Relaxed structures: Zn2SbBr

A uniaxial stress strained Zn2SbBr along [1-100]. Positive strain is tensile. Indices refer to the conventional cell of the ordered crystal (P3m1). The atoms and the rest of the lattice relaxed, so that the only stress is the imposed one.

Zn2SbBr (P3m1), +1% uniaxial strain along [1-100], relaxed in PBE+D3(BJ) (VASP):
{"group": "Cm", "cell": {"a": 7.696, "b": 4.355, "c": 6.874, "beta": 90.62}, "sites": [["Br", "2a", 0.3317, 0, 0.3715], ["Sb", "2a", 0.0102, 0, 0.9028], ["Zn", "2a", 0.3404, 0, 0.9462], ["Zn", "2a", 0.4844, 0.5, 0.5335]]}

Zn2SbBr (P3m1), +2% uniaxial strain along [1-100], relaxed in PBE+D3(BJ) (VASP):
{"group": "Cm", "cell": {"a": 7.773, "b": 4.32, "c": 6.886, "beta": 91.14}, "sites": [["Br", "2a", 0.3327, 0, 0.3702], ["Sb", "2a", 0.0164, 0, 0.9029], ["Zn", "2a", 0.3439, 0, 0.9449], ["Zn", "2a", 0.4736, 0.5, 0.536]]}

Zn2SbBr (P3m1), +3% uniaxial strain along [1-100], relaxed in PBE+D3(BJ) (VASP):
{"group": "Cm", "cell": {"a": 7.849, "b": 4.297, "c": 6.894, "beta": 91.71}, "sites": [["Br", "2a", 0.3333, 0, 0.3688], ["Sb", "2a", 0.0215, 0, 0.9031], ["Zn", "2a", 0.3475, 0, 0.9435], ["Zn", "2a", 0.4643, 0.5, 0.5385]]}

Zn2SbBr (P3m1), +3% uniaxial strain along [1-100], other dimensions held, relaxed in PBE+D3(BJ) (VASP):
{"group": "Cm", "cell": {"a": 7.849, "b": 4.399, "c": 6.868, "beta": 90.0}, "sites": [["Br", "2a", 0.341, 0, 0.6283], ["Sb", "2a", 0.0124, 0, 0.0953], ["Zn", "2a", 0.341, 0, 0.0593], ["Zn", "2a", 0.4723, 0.5, 0.4632]]}
